Relaxed structures: Na2Te

A uniaxial stress strained Na2Te along [001]. Positive strain is tensile. The atoms and the rest of the lattice relaxed, so that the only stress is the imposed one.

Na2Te (Fm-3m), relaxed in LDA (CP2K):
{"group": "Fm-3m", "cell": {"a": 7.148}, "sites": [["Na", "8c", 0.25, 0.25, 0.25], ["Te", "4a", 0, 0, 0]]}

Na2Te (Fm-3m), -1% uniaxial strain along [001], relaxed in PBEsol (Quantum ESPRESSO):
{"group": "I4/mmm", "cell": {"a": 5.144, "c": 7.182}, "sites": [["Na", "4d", 0, 0.5, 0.25], ["Te", "2a", 0, 0, 0]]}

Na2Te (Fm-3m), -1% uniaxial strain along [001], relaxed in PBE (VASP):
{"group": "I4/mmm", "cell": {"a": 5.191, "c": 7.248}, "sites": [["Na", "4d", 0, 0.5, 0.25], ["Te", "2a", 0, 0, 0]]}

Na2Te (Fm-3m), -1% uniaxial strain along [001], relaxed in r2SCAN (VASP):
{"group": "I4/mmm", "cell": {"a": 5.148, "c": 7.193}, "sites": [["Na", "4d", 0, 0.5, 0.25], ["Te", "2a", 0, 0, 0]]}

Na2Te (Fm-3m), -1% uniaxial strain along [001], relaxed in LDA (CP2K):
{"group": "I4/mmm", "cell": {"a": 5.068, "c": 7.077}, "sites": [["Na", "4d", 0, 0.5, 0.25], ["Te", "2a", 0, 0, 0]]}

Na2Te (Fm-3m), -2% uniaxial strain along [001], relaxed in PBEsol (Quantum ESPRESSO):
{"group": "I4/mmm", "cell": {"a": 5.159, "c": 7.11}, "sites": [["Na", "4d", 0, 0.5, 0.25], ["Te", "2a", 0, 0, 0]]}

Na2Te (Fm-3m), -2% uniaxial strain along [001], relaxed in PBE (VASP):
{"group": "I4/mmm", "cell": {"a": 5.205, "c": 7.175}, "sites": [["Na", "4d", 0, 0.5, 0.25], ["Te", "2a", 0, 0, 0]]}

Na2Te (Fm-3m), -2% uniaxial strain along [001], relaxed in r2SCAN (VASP):
{"group": "I4/mmm", "cell": {"a": 5.16, "c": 7.12}, "sites": [["Na", "4d", 0, 0.5, 0.25], ["Te", "2a", 0, 0, 0]]}

Na2Te (Fm-3m), -2% uniaxial strain along [001], relaxed in LDA (CP2K):
{"group": "I4/mmm", "cell": {"a": 5.082, "c": 7.005}, "sites": [["Na", "4d", 0, 0.5, 0.25], ["Te", "2a", 0, 0, 0]]}

Na2Te (Fm-3m), -3% uniaxial strain along [001], relaxed in PBEsol (Quantum ESPRESSO):
{"group": "I4/mmm", "cell": {"a": 5.173, "c": 7.037}, "sites": [["Na", "4d", 0, 0.5, 0.25], ["Te", "2a", 0, 0, 0]]}

Na2Te (Fm-3m), -3% uniaxial strain along [001], relaxed in PBE (VASP):
{"group": "I4/mmm", "cell": {"a": 5.22, "c": 7.102}, "sites": [["Na", "4d", 0, 0.5, 0.25], ["Te", "2a", 0, 0, 0]]}

Na2Te (Fm-3m), -3% uniaxial strain along [001], relaxed in r2SCAN (VASP):
{"group": "I4/mmm", "cell": {"a": 5.171, "c": 7.048}, "sites": [["Na", "4d", 0, 0.5, 0.25], ["Te", "2a", 0, 0, 0]]}

Na2Te (Fm-3m), -3% uniaxial strain along [001], relaxed in LDA (CP2K):
{"group": "I4/mmm", "cell": {"a": 5.097, "c": 6.934}, "sites": [["Na", "4d", 0, 0.5, 0.25], ["Te", "2a", 0, 0, 0]]}

Na2Te (Fm-3m), -3% uniaxial strain along [001], other dimensions held, relaxed in PBEsol (Quantum ESPRESSO):
{"group": "I4/mmm", "cell": {"a": 5.13, "c": 7.037}, "sites": [["Na", "4d", 0, 0.5, 0.25], ["Te", "2a", 0, 0, 0]]}

Na2Te (Fm-3m), -3% uniaxial strain along [001], other dimensions held, relaxed in PBE (VASP):
{"group": "I4/mmm", "cell": {"a": 5.177, "c": 7.102}, "sites": [["Na", "4d", 0, 0.5, 0.25], ["Te", "2a", 0, 0, 0]]}

Na2Te (Fm-3m), -3% uniaxial strain along [001], other dimensions held, relaxed in r2SCAN (VASP):
{"group": "I4/mmm", "cell": {"a": 5.138, "c": 7.048}, "sites": [["Na", "4d", 0, 0.5, 0.25], ["Te", "2a", 0, 0, 0]]}

Na2Te (Fm-3m), -3% uniaxial strain along [001], other dimensions held, relaxed in LDA (CP2K):
{"group": "I4/mmm", "cell": {"a": 5.055, "c": 6.934}, "sites": [["Na", "4d", 0, 0.5, 0.25], ["Te", "2a", 0, 0, 0]]}
